Relaxed structures: HfAl3

One point defect at a time was put into HfAl3: Al vacancy (site 1 of 3); Al vacancy (site 2 of 3); Hf vacancy. The perfect cell has 32 atoms. Its lattice was held, and the atoms relaxed.

A neutral Al vacancy (site 1 of 3) in HfAl3 (C2/m), 32-atom cell, relaxed in r2SCAN (VASP):
31
Lattice="-7.9452 0 0 0 7.9452 0 1.9863 1.9863 -8.5293" pbc="T T T"
Hf -5.964 1.982 -6.518
Hf -1.982 1.982 -6.503
Hf -5.963 5.963 -6.503
Hf -1.984 5.961 -6.498
Al -3.971 3.975 -6.389
Al -0.003 3.975 -6.395
Al -3.97 7.943 -6.395
Al -0.003 7.943 -6.346
Al -3.972 1.985 -4.267
Al -0.001 1.99 -4.262
Al -5.961 3.973 -4.267
Al -5.956 7.945 -4.262
Al -1.987 3.984 -4.247
Al -3.961 5.958 -4.247
Al -0.012 5.955 -4.241
Al -1.99 7.934 -4.241
Al -5.959 1.986 -2.123
Al -1.985 1.987 -2.138
Al -5.958 5.96 -2.138
Hf -3.984 3.962 -2.034
Hf 0.012 3.964 -2.027
Hf -3.981 7.957 -2.027
Hf 0.011 7.956 -2.027
Al -5.958 0.006 -0.007
Al -7.94 1.987 -0.007
Al -3.978 1.987 -0.007
Al -5.958 3.967 -0.007
Al -1.988 3.994 -0.024
Al -3.952 5.958 -0.024
Al -0.021 5.959 -0.026
Al -1.987 7.924 -0.026

A neutral Al vacancy (site 1 of 3) in HfAl3 (C2/m), 32-atom cell, relaxed in PBEsol (GPAW):
31
Lattice="-7.9456 0 0 0 7.9456 0 1.9864 1.9864 -8.5356" pbc="T T T"
Hf -5.964 1.981 -6.522
Hf -1.982 1.982 -6.507
Hf -5.964 5.963 -6.507
Hf -1.984 5.962 -6.504
Al -3.97 3.975 -6.396
Al -0.003 3.976 -6.406
Al -3.97 7.943 -6.406
Al -0.003 7.943 -6.352
Al -3.97 1.984 -4.27
Al -0.002 1.99 -4.265
Al -5.961 3.976 -4.27
Al -5.956 7.943 -4.265
Al -1.986 3.99 -4.243
Al -3.956 5.959 -4.243
Al -0.018 5.955 -4.238
Al -1.99 7.928 -4.238
Al -5.959 1.986 -2.124
Al -1.985 1.987 -2.134
Al -5.958 5.96 -2.134
Hf -3.983 3.963 -2.038
Hf 0.011 3.965 -2.031
Hf -3.98 7.956 -2.031
Hf 0.01 7.956 -2.031
Al -5.958 0.004 -0.007
Al -7.942 1.988 -0.007
Al -3.977 1.987 -0.007
Al -5.958 3.969 -0.007
Al -1.988 4 -0.028
Al -3.946 5.958 -0.028
Al -0.027 5.959 -0.029
Al -1.987 7.919 -0.029
